Relaxed structures: Ga3AlP2As2

In Ga3AlP2As2, every P atom was replaced by N or Sb. Each began in the structure of Ga3AlP2As2, and the atoms and the lattice relaxed within its symmetry.

Ga3AlN2As2 (Pmm2), relaxed in r2SCAN:
{"group": "Pmm2", "cell": {"a": 3.566, "b": 3.612, "c": 10.084}, "sites": [["Al", "1d", 0.5, 0.5, 0.2188], ["As", "1c", 0.5, 0, 0.3714], ["As", "1c", 0.5, 0, 0.8761], ["Ga", "1a", 0, 0, 0.0288], ["Ga", "1a", 0, 0, 0.5241], ["Ga", "1d", 0.5, 0.5, 0.7243], ["N", "1b", 0, 0.5, 0.1315], ["N", "1b", 0, 0.5, 0.625]]}

Ga3AlN2As2 (Pmm2), relaxed in PBEsol:
{"group": "Pmm2", "cell": {"a": 3.548, "b": 3.608, "c": 10.117}, "sites": [["Al", "1d", 0.5, 0.5, 0.2173], ["As", "1c", 0.5, 0, 0.3708], ["As", "1c", 0.5, 0, 0.8759], ["Ga", "1a", 0, 0, 0.0299], ["Ga", "1a", 0, 0, 0.5259], ["Ga", "1d", 0.5, 0.5, 0.7243], ["N", "1b", 0, 0.5, 0.1309], ["N", "1b", 0, 0.5, 0.625]]}
